Relaxed structures: PbTiO3

One point defect at a time was put into PbTiO3: Ti vacancy; Pb vacancy. The perfect cell has 30 atoms. Its lattice was held, and the atoms relaxed.

A neutral Ti vacancy in PbTiO3 (P4mm), 30-atom cell, relaxed in LDA (VASP):
29
Lattice="-3.8651 3.8651 4.0317 -3.8651 -3.8651 4.0317 3.8651 0 8.0634" pbc="T T T"
O -1.757 -1.529 3.805
O -1.701 1.501 3.82
Pb -3.692 -0.047 4.308
Pb -3.384 -3.663 4.479
Pb -0.426 -0.172 4.902
O -3.925 -1.899 5.849
O -3.832 2.151 5.903
Ti -5.683 1.93 6.027
Ti -5.719 -1.962 6.056
O -5.861 0.062 6.223
O -2.14 0.189 6.164
O 2.37 0.027 6.544
Ti -2.081 2.034 6.624
O 0.122 -1.34 6.699
O -0.141 1.536 6.983
Pb -3.759 -0.495 8.037
O -2.524 2.384 8.397
Pb -0.064 -0.014 8.474
O -2.823 -2.466 8.714
O 1.858 0.025 9.491
O -1.959 -0.001 9.684
O -0.013 -1.778 9.818
O -0.031 1.862 9.823
O -5.336 -0.347 9.887
Ti -1.898 -2.072 10.367
Ti -1.866 1.997 10.35
O -1.871 -1.493 12.085
O -1.814 1.559 12.088
Pb -3.85 0.01 12.272
